Computed properties of In3SbSe2 (I4/mmm)

The starting structure is a calculated one from the Alexandria database (agm003282946).

Method
Structure relaxed by PBEsol in our DFT code. Relaxed separately: the hybrid HSE06 (our DFT code), the machine-learned potential MACE-MPA-0 and r2SCAN-L (VASP).

Computing times, on virtual CPUs of a shared Intel Xeon server
Method | k-points | One run
PBEsol (our DFT code) | 8×8×8 | 74 s on 1 CPU
r2SCAN-L (VASP) | 8×8×8 | not given
r2SCAN (our DFT code) | 8×8×8 | 53 s on 1 CPU
HSE06 (our DFT code) | 7×7×7 | 66 s on 8 CPUs
MACE-MPA-0 | n/a | under 1 s on 1 CPU
One run is the wall time to compute the 6-atom cell from scratch, at fixed geometry with those k-points, plus any analysis of its bands, orbitals and charges, which differs between methods.

HSE06 tends to make a metal's bands too wide and its moments too large, so a GGA is often nearer to measurement. r2SCAN-L is an orbital-free form of r2SCAN, which takes the density's Laplacian in place of the kinetic energy density. The density of states is a broadened average over interpolated bands, and can be 20% or more from the value at the Fermi level itself. The k-mesh alone can make changes of about 3% in the density of states, so its trend here is hardly resolved.

Properties
Property | PBEsol | HSE06 | MACE-MPA-0 | r2SCAN-L
Formation energy (eV/atom) | −0.326 | −0.364 | −0.328 | −0.408
Volume per atom (Å³) | 25.44 | 26.11 | 26.83 | 26.48
Bulk modulus (GPa) | 58 | 54 | 40 | n/a
Density of states at E_F (states/eV per atom) | 0.33 | 0.27 | n/a | 0.32
Shear modulus (GPa) | 26 | 25 | 20 | n/a
Debye temperature from elasticity (K) | 220 | 217 | 197 | n/a
Highest phonon at Γ (cm⁻¹) | 153 | 157 | 128 | n/a

It has no band gap in PBEsol. It has none in HSE06 either.

Stability
At 0 K, PBEsol finds no imaginary vibration at the zone centre.

Structure
The crystal is tetragonal (I4/mmm). Its primitive cell in JSON:
{"lattice_angstrom": [[-2.9576, 0.0, 2.9576], [-2.9576, 0.0, -2.9576], [0.0, -8.7254, 2.9576]], "species": ["Se", "Se", "In", "In", "In", "Sb"], "fractional": [[0.1708, 0.8292, 0.6584], [0.8292, 0.1708, 0.3416], [0.0, 0.0, 0.0], [0.3301, 0.6699, 0.3398], [0.6699, 0.3301, 0.6602], [0.5, 0.5, 0.0]]}